Relaxed structures: Ti2Rh2ZnCu

In Ti2Rh2ZnCu, every Cu atom was replaced by Mg or Ga. Each began in the structure of Ti2Rh2ZnCu, and the atoms and the lattice relaxed within its symmetry.

Ti2Rh2MgZn (C2/m), relaxed in PBEsol (GPAW):
{"group": "C2/m", "cell": {"a": 8.407, "b": 4.23, "c": 5.149, "beta": 91.61}, "sites": [["Mg", "2a", 0, 0, 0], ["Rh", "4i", 0.1122, 0.5, 0.7428], ["Ti", "4i", 0.207, 0.5, 0.2578], ["Zn", "2c", 0, 0, 0.5]]}

Ti2Rh2ZnGa (C2/m), unstable to distortion according to a learned potential, relaxed in PBEsol (GPAW):
{"group": "C2/m", "cell": {"a": 8.304, "b": 4.199, "c": 5.077, "beta": 90.16}, "sites": [["Ga", "2a", 0, 0, 0], ["Rh", "4i", 0.1084, 0.5, 0.2495], ["Ti", "4i", 0.2063, 0.5, 0.748], ["Zn", "2c", 0, 0, 0.5]]}
